Relaxed structures: Sc4InN5

A uniaxial stress strained Sc4InN5 along [11-20]. Positive strain is tensile. Indices refer to the conventional cell of the ordered crystal (R-3m). On the cubic axes of the simpler crystal in which Sc and In aren't told apart, [11-20] is of the type <110>. The atoms and the rest of the lattice relaxed, so that the only stress is the imposed one.

Sc4InN5 (R-3m), relaxed in LDA (VASP):
{"group": "R-3m", "cell": {"a": 3.173, "c": 38.514}, "sites": [["In", "3a", 0, 0, 0], ["N", "3b", 0, 0, 0.5], ["N", "6c", 0, 0, 0.1005], ["N", "6c", 0, 0, 0.298], ["Sc", "6c", 0, 0, 0.1997], ["Sc", "6c", 0, 0, 0.4006]]}

Sc4InN5 (R-3m), -1% uniaxial strain along [11-20], relaxed in LDA (VASP):
{"group": "C2/m", "cell": {"a": 5.507, "b": 3.141, "c": 12.997, "beta": 98.16}, "sites": [["In", "2a", 0, 0, 0], ["N", "2d", 0, 0.5, 0.5], ["N", "4i", 0.1004, 0, 0.3015], ["N", "4i", 0.2017, 0.5, 0.1061], ["Sc", "4i", 0.099, 0.5, 0.7982], ["Sc", "4i", 0.1997, 0, 0.5992]]}

Sc4InN5 (R-3m), -0.5% uniaxial strain along [11-20], relaxed in LDA (VASP):
{"group": "C2/m", "cell": {"a": 5.501, "b": 3.157, "c": 12.983, "beta": 98.14}, "sites": [["In", "2a", 0, 0, 0], ["N", "2d", 0, 0.5, 0.5], ["N", "4i", 0.1004, 0, 0.3015], ["N", "4i", 0.2019, 0.5, 0.1061], ["Sc", "4i", 0.0992, 0.5, 0.7982], ["Sc", "4i", 0.1997, 0, 0.5992]]}

Sc4InN5 (R-3m), +0.5% uniaxial strain along [11-20], relaxed in LDA (VASP):
{"group": "C2/m", "cell": {"a": 5.489, "b": 3.189, "c": 12.954, "beta": 98.09}, "sites": [["In", "2a", 0, 0, 0], ["N", "2d", 0, 0.5, 0.5], ["N", "4i", 0.1006, 0, 0.3015], ["N", "4i", 0.2023, 0.5, 0.1061], ["Sc", "4i", 0.0996, 0.5, 0.7983], ["Sc", "4i", 0.1998, 0, 0.5992]]}

Sc4InN5 (R-3m), +1% uniaxial strain along [11-20], relaxed in LDA (VASP):
{"group": "C2/m", "cell": {"a": 5.483, "b": 3.204, "c": 12.94, "beta": 98.05}, "sites": [["In", "2a", 0, 0, 0], ["N", "2d", 0, 0.5, 0.5], ["N", "4i", 0.1007, 0, 0.3014], ["N", "4i", 0.2025, 0.5, 0.1061], ["Sc", "4i", 0.0997, 0.5, 0.7983], ["Sc", "4i", 0.1998, 0, 0.5993]]}

Sc4InN5 (R-3m), +1% uniaxial strain along [11-20], other dimensions held, relaxed in LDA (VASP):
{"group": "C2/m", "cell": {"a": 5.495, "b": 3.204, "c": 12.968, "beta": 98.12}, "sites": [["In", "2a", 0, 0, 0], ["N", "2d", 0, 0.5, 0.5], ["N", "4i", 0.1005, 0, 0.3015], ["N", "4i", 0.2023, 0.5, 0.1061], ["Sc", "4i", 0.0997, 0.5, 0.7983], ["Sc", "4i", 0.1998, 0, 0.5992]]}
